Relaxed structures: TiCoCuAl

Biaxial strain was applied to TiCoCuAl in the (001) plane. Positive strain is tensile. The atoms and the rest of the lattice relaxed, so that the only stress is the imposed one.

TiCoCuAl (P4mm), -0.8% biaxial strain in the (001) plane, relaxed in PBEsol (GPAW):
{"group": "P4mm", "cell": {"a": 2.787, "c": 6.495}, "sites": [["Al", "1a", 0, 0, 0.5123], ["Co", "1b", 0.5, 0.5, 0.7403], ["Cu", "1b", 0.5, 0.5, 0.2676], ["Ti", "1a", 0, 0, 0.9797]]}

TiCoCuAl (P4mm), +0.8% biaxial strain in the (001) plane, relaxed in PBEsol (GPAW):
{"group": "P4mm", "cell": {"a": 2.832, "c": 6.375}, "sites": [["Al", "1a", 0, 0, 0.5107], ["Co", "1b", 0.5, 0.5, 0.7417], ["Cu", "1b", 0.5, 0.5, 0.2677], ["Ti", "1a", 0, 0, 0.9799]]}

TiCoCuAl (P4mm), +1.6% biaxial strain in the (001) plane, relaxed in PBEsol (GPAW):
{"group": "P4mm", "cell": {"a": 2.854, "c": 6.311}, "sites": [["Al", "1a", 0, 0, 0.5098], ["Co", "1b", 0.5, 0.5, 0.7429], ["Cu", "1b", 0.5, 0.5, 0.2675], ["Ti", "1a", 0, 0, 0.9799]]}

TiCoCuAl (P4mm), +1.6% biaxial strain in the (001) plane, other dimensions held, relaxed in PBEsol (GPAW):
{"group": "P4mm", "cell": {"a": 2.854, "c": 6.435}, "sites": [["Al", "1a", 0, 0, 0.5114], ["Co", "1b", 0.5, 0.5, 0.7423], ["Cu", "1b", 0.5, 0.5, 0.2675], ["Ti", "1a", 0, 0, 0.9787]]}
